Relaxed structures: Ge2SiN4

Biaxial strain was applied to Ge2SiN4 in the (001) plane. Positive strain is tensile. The atoms and the rest of the lattice relaxed, so that the only stress is the imposed one.

Ge2SiN4 (I-42d), relaxed in PBEsol (GPAW):
{"group": "I-42d", "cell": {"a": 6.758, "c": 6.638}, "sites": [["Ge", "8d", 0.1343, 0.75, 0.125], ["N", "16e", 0.0229, 0.2123, 0.3515], ["Si", "4b", 0, 0, 0.5]]}

Ge2SiN4 (I-42d), -1.2% biaxial strain in the (001) plane, relaxed in PBEsol (GPAW):
{"group": "I-42d", "cell": {"a": 6.677, "c": 6.729}, "sites": [["Ge", "8d", 0.1325, 0.75, 0.125], ["N", "16e", 0.0206, 0.2135, 0.3519], ["Si", "4b", 0, 0, 0.5]]}

Ge2SiN4 (I-42d), -2.4% biaxial strain in the (001) plane, relaxed in PBEsol (GPAW):
{"group": "I-42d", "cell": {"a": 6.596, "c": 6.824}, "sites": [["Ge", "8d", 0.1304, 0.75, 0.125], ["N", "16e", 0.0181, 0.215, 0.3526], ["Si", "4b", 0, 0, 0.5]]}

Ge2SiN4 (I-42d), -3.6% biaxial strain in the (001) plane, relaxed in PBEsol (GPAW):
{"group": "I-42d", "cell": {"a": 6.515, "c": 6.92}, "sites": [["Ge", "8d", 0.1279, 0.75, 0.125], ["N", "16e", 0.0153, 0.2168, 0.3535], ["Si", "4b", 0, 0, 0.5]]}

Ge2SiN4 (I-42d), -3.6% biaxial strain in the (001) plane, other dimensions held, relaxed in PBEsol (GPAW) (doubtful):
{"group": "I-42d", "cell": {"a": 6.515, "c": 6.638}, "sites": [["Ge", "8d", 0.1335, 0.75, 0.125], ["N", "16e", 0.0119, 0.2204, 0.3582], ["Si", "4b", 0, 0, 0.5]]}
